Relaxed structures: NiAs2

In NiAs2, one Ni atom in 8 was replaced by Co, Cu or Pd. All runs used one cell of 24 atoms, in which the atoms and the lattice relaxed.

NiAs2 (Pnnm), relaxed in r2SCAN (VASP) (doubtful: the k-mesh, or the interpolation on it, may be too coarse):
{"group": "Pnnm", "cell": {"a": 4.715, "b": 5.771, "c": 3.582}, "sites": [["As", "4g", 0.2064, 0.6298, 0], ["Ni", "2a", 0, 0, 0]]}

Co substituting for Ni in NiAs2 (Pnnm), 1 in 8, relaxed in r2SCAN (VASP) (doubtful: the k-mesh, or the interpolation on it, may be too coarse):
{"group": "C2/m", "cell": {"a": 9.546, "b": 14.071, "c": 7.489, "beta": 129.58}, "sites": [["As", "4i", 0.0819, 0.5, 0.8645], ["As", "4i", 0.0838, 0, 0.8702], ["As", "8j", 0.0837, 0.2503, 0.8699], ["As", "8j", 0.2121, 0.377, 0.6291], ["As", "8j", 0.2135, 0.1252, 0.6301], ["Co", "2d", 0, 0.5, 0.5], ["Ni", "2c", 0, 0, 0.5], ["Ni", "4g", 0, 0.1255, 0], ["Ni", "4g", 0, 0.3757, 0], ["Ni", "4h", 0, 0.2504, 0.5]]}

Cu substituting for Ni in NiAs2 (Pnnm), 1 in 8, relaxed in r2SCAN (VASP) (doubtful: the k-mesh, or the interpolation on it, may be too coarse):
{"group": "C2/m", "cell": {"a": 9.458, "b": 14.417, "c": 7.469, "beta": 129.18}, "sites": [["As", "4i", 0.0802, 0, 0.8692], ["As", "4i", 0.0846, 0.5, 0.8789], ["As", "8j", 0.0815, 0.25, 0.87], ["As", "8j", 0.2116, 0.1251, 0.63], ["As", "8j", 0.2155, 0.371, 0.6324], ["Cu", "2d", 0, 0.5, 0.5], ["Ni", "2c", 0, 0, 0.5], ["Ni", "4g", 0, 0.1257, 0], ["Ni", "4g", 0, 0.3744, 0], ["Ni", "4h", 0, 0.2489, 0.5]]}

Pd substituting for Ni in NiAs2 (Pnnm), 1 in 8, relaxed in r2SCAN (VASP) (doubtful: the k-mesh, or the interpolation on it, may be too coarse):
{"group": "C2/m", "cell": {"a": 9.489, "b": 14.428, "c": 7.498, "beta": 129.17}, "sites": [["As", "4i", 0.2019, 0, 0.1141], ["As", "4i", 0.2105, 0.5, 0.1321], ["As", "8j", 0.0806, 0.125, 0.3693], ["As", "8j", 0.0865, 0.3694, 0.3682], ["As", "8j", 0.2119, 0.2495, 0.1294], ["Ni", "2c", 0, 0, 0.5], ["Ni", "4g", 0, 0.1259, 0], ["Ni", "4g", 0, 0.3736, 0], ["Ni", "4h", 0, 0.2492, 0.5], ["Pd", "2d", 0, 0.5, 0.5]]}

Pd substituting for Ni in NiAs2 (Pnnm), 1 in 8, relaxed in PBEsol (VASP) (doubtful: the k-mesh, or the interpolation on it, may be too coarse):
{"group": "C2/m", "cell": {"a": 9.398, "b": 14.378, "c": 7.454, "beta": 129.01}, "sites": [["As", "4i", 0.2018, 0, 0.1156], ["As", "4i", 0.2101, 0.5, 0.1351], ["As", "8j", 0.0776, 0.1248, 0.3662], ["As", "8j", 0.0844, 0.3691, 0.3661], ["As", "8j", 0.2119, 0.2496, 0.1321], ["Ni", "2c", 0, 0, 0.5], ["Ni", "4g", 0, 0.1261, 0], ["Ni", "4g", 0, 0.3737, 0], ["Ni", "4h", 0, 0.2492, 0.5], ["Pd", "2d", 0, 0.5, 0.5]]}
